Relaxed structures: NbRu3

The outermost plane of Ru on both faces of a (0001) film of NbRu3 was replaced by Co, Cu or Pt. The film has 16 atoms in its cell. They relaxed, at the in-plane lattice that an earlier step gave it.

A (0001) film of NbRu3, about 9 Å thick, relaxed in PBEsol:
16
Lattice="5.5126 0 0 -2.7563 4.774 0 0 0 19.5135" pbc="T T F"
Ru 0 1.58 6.551
Nb 2.756 1.591 6.649
Ru -1.388 3.984 6.551
Ru 1.388 3.984 6.551
Nb 0 3.183 8.567
Ru 1.378 0.796 8.655
Ru 4.135 0.796 8.655
Ru 2.756 3.183 8.655
Ru 0 1.591 10.858
Nb 2.756 1.591 10.946
Ru -1.378 3.978 10.858
Ru 1.378 3.978 10.858
Nb 0 3.183 12.865
Ru 1.368 0.79 12.963
Ru 4.145 0.79 12.963
Ru 2.756 3.194 12.963

A (0001) film of NbRu3, about 9 Å thick, relaxed in r2SCAN:
16
Lattice="5.5126 0 0 -2.7563 4.774 0 0 0 19.5135" pbc="T T F"
Ru 0 1.577 6.517
Ru -1.391 3.986 6.517
Ru 1.391 3.986 6.517
Nb 2.756 1.591 6.64
Nb 0 3.183 8.542
Ru 1.378 0.795 8.646
Ru 4.135 0.795 8.646
Ru 2.756 3.183 8.646
Ru 0 1.591 10.868
Ru -1.378 3.979 10.868
Ru 1.378 3.979 10.868
Nb 2.756 1.591 10.972
Nb 0 3.183 12.873
Ru 1.366 0.788 12.996
Ru 4.147 0.788 12.996
Ru 2.756 3.197 12.996

A (0001) film of NbRu3, about 9 Å thick, with Co for the outermost Ru, spin-polarized, relaxed in PBEsol:
16
Lattice="5.5126 0 0 -2.7563 4.774 0 0 0 19.4136" pbc="T T F"
Co 0 1.664 6.607
Co -1.315 3.942 6.607
Co 1.315 3.942 6.607
Nb 2.756 1.591 6.676
Ru 1.347 0.778 8.596
Ru 4.165 0.778 8.596
Nb 0 3.183 8.625
Ru 2.756 3.218 8.596
Ru 0 1.556 10.818
Nb 2.756 1.591 10.789
Ru -1.409 3.996 10.818
Ru 1.409 3.996 10.818
Nb 0 3.183 12.737
Co 1.441 0.832 12.806
Co 4.072 0.832 12.806
Co 2.756 3.11 12.806

A (0001) film of NbRu3, about 9 Å thick, with Co for the outermost Ru, spin-polarized, relaxed in r2SCAN (doubtful):
16
Lattice="5.5126 0 0 -2.7563 4.774 0 0 0 19.4136" pbc="T T F"
Co 0 1.699 6.542
Co -1.285 3.924 6.542
Co 1.285 3.924 6.542
Nb 2.756 1.591 6.634
Ru 1.341 0.774 8.549
Ru 4.172 0.774 8.549
Ru 2.756 3.226 8.549
Nb 0 3.183 8.713
Nb 2.756 1.591 10.7
Ru 0 1.548 10.865
Ru -1.416 4 10.865
Ru 1.416 4 10.865
Nb 0 3.183 12.78
Co 1.472 0.85 12.872
Co 4.041 0.85 12.872
Co 2.756 3.075 12.872

A (0001) film of NbRu3, about 9 Å thick, with Cu for the outermost Ru, relaxed in PBEsol:
16
Lattice="5.5126 0 0 -2.7563 4.774 0 0 0 19.4136" pbc="T T F"
Cu 0 1.671 6.522
Cu -1.309 3.938 6.522
Cu 1.309 3.938 6.522
Nb 2.756 1.591 6.711
Ru 1.342 0.775 8.577
Ru 4.17 0.775 8.577
Ru 2.756 3.224 8.577
Nb 0 3.183 8.775
Nb 2.756 1.591 10.638
Ru 0 1.55 10.836
Ru -1.414 3.999 10.836
Ru 1.414 3.999 10.836
Nb 0 3.183 12.702
Cu 1.447 0.836 12.892
Cu 4.065 0.836 12.892
Cu 2.756 3.103 12.892

A (0001) film of NbRu3, about 9 Å thick, with Cu for the outermost Ru, relaxed in r2SCAN:
16
Lattice="5.5126 0 0 -2.7563 4.774 0 0 0 19.4136" pbc="T T F"
Cu 0 1.684 6.493
Cu -1.298 3.932 6.493
Cu 1.298 3.932 6.493
Nb 2.756 1.591 6.686
Ru 1.341 0.774 8.56
Ru 4.172 0.774 8.56
Ru 2.756 3.226 8.56
Nb 0 3.183 8.787
Nb 2.756 1.591 10.627
Ru 0 1.548 10.853
Ru -1.415 4 10.853
Ru 1.415 4 10.853
Nb 0 3.183 12.728
Cu 1.458 0.842 12.92
Cu 4.054 0.842 12.92
Cu 2.756 3.09 12.92

A (0001) film of NbRu3, about 9 Å thick, with Pt for the outermost Ru, relaxed in PBEsol:
16
Lattice="5.5126 0 0 -2.7563 4.774 0 0 0 19.4136" pbc="T T F"
Pt 0 1.612 6.392
Pt -1.36 3.968 6.392
Pt 1.36 3.968 6.392
Nb 2.756 1.591 6.622
Ru 1.334 0.77 8.631
Ru 4.178 0.77 8.631
Ru 2.756 3.233 8.631
Nb 0 3.183 8.687
Nb 2.756 1.591 10.726
Ru 0 1.541 10.783
Ru -1.422 4.004 10.783
Ru 1.422 4.004 10.783
Nb 0 3.183 12.792
Pt 1.396 0.806 13.022
Pt 4.117 0.806 13.022
Pt 2.756 3.162 13.022

A (0001) film of NbRu3, about 9 Å thick, with Pt for the outermost Ru, relaxed in r2SCAN:
16
Lattice="5.5126 0 0 -2.7563 4.774 0 0 0 19.4136" pbc="T T F"
Pt 0 1.612 6.356
Pt -1.36 3.968 6.356
Pt 1.36 3.968 6.356
Nb 2.756 1.591 6.608
Ru 1.333 0.769 8.624
Ru 4.18 0.769 8.624
Ru 2.756 3.235 8.624
Nb 0 3.183 8.682
Nb 2.756 1.591 10.731
Ru 0 1.539 10.789
Ru -1.424 4.005 10.789
Ru 1.424 4.005 10.789
Nb 0 3.183 12.805
Pt 1.396 0.806 13.058
Pt 4.116 0.806 13.058
Pt 2.756 3.162 13.058
